Crystal record: Ru7Cu (P4/mmm)

Ru7Cu was derived from Ru7Ni (P4/mmm; itself made from Fe3Co by substitution) by replacing Ni by Cu.

Method
We optimised the atoms and lattice with plane-wave LDA in VASP, keeping the symmetry. For comparison we relaxed it with the machine-learned potential PET-OMat-S.

Computing times, on virtual CPUs of a shared server
Method | k-points | One run
LDA (VASP) | 9×9×7 | 1.8 min on 2 CPUs
PET-OMat-S | n/a | under 1 s on 1 CPU
One run is the wall time to compute the 8-atom cell from scratch, at fixed geometry with those k-points, plus any analysis of its bands, orbitals and charges, which differs between methods.

A machine-learned potential finds that this structure, once disturbed, distorts and gains at least 377 meV per atom. The density of states is a broadened average over interpolated bands, and can be 20% or more from the value at the Fermi level itself.

Structure
The crystal is tetragonal, P4/mmm (No. 123), with a = 4.370 Å, c = 5.545 Å. Its sites are Cu 1b (0, 0, 1/2); Ru 1c (1/2, 1/2, 0), 4i (0, 1/2, 0.266), 1a (0, 0, 0), 1d (1/2, 1/2, 1/2).

Properties
Property | Method and value
Formation energy (eV/atom) | LDA gives 0.541, PET-OMat-S gives 0.503
Volume per atom (Å³) | LDA gives 13.23, PET-OMat-S gives 13.95
Density of states at E_F (states/eV per atom) | LDA gives 1.72

It has no band gap in LDA, and the states at the Fermi level are mainly Ru d.

Stability
At 0 K, PET-OMat-S finds it unstable against strain. In LDA it is unstable against its elements.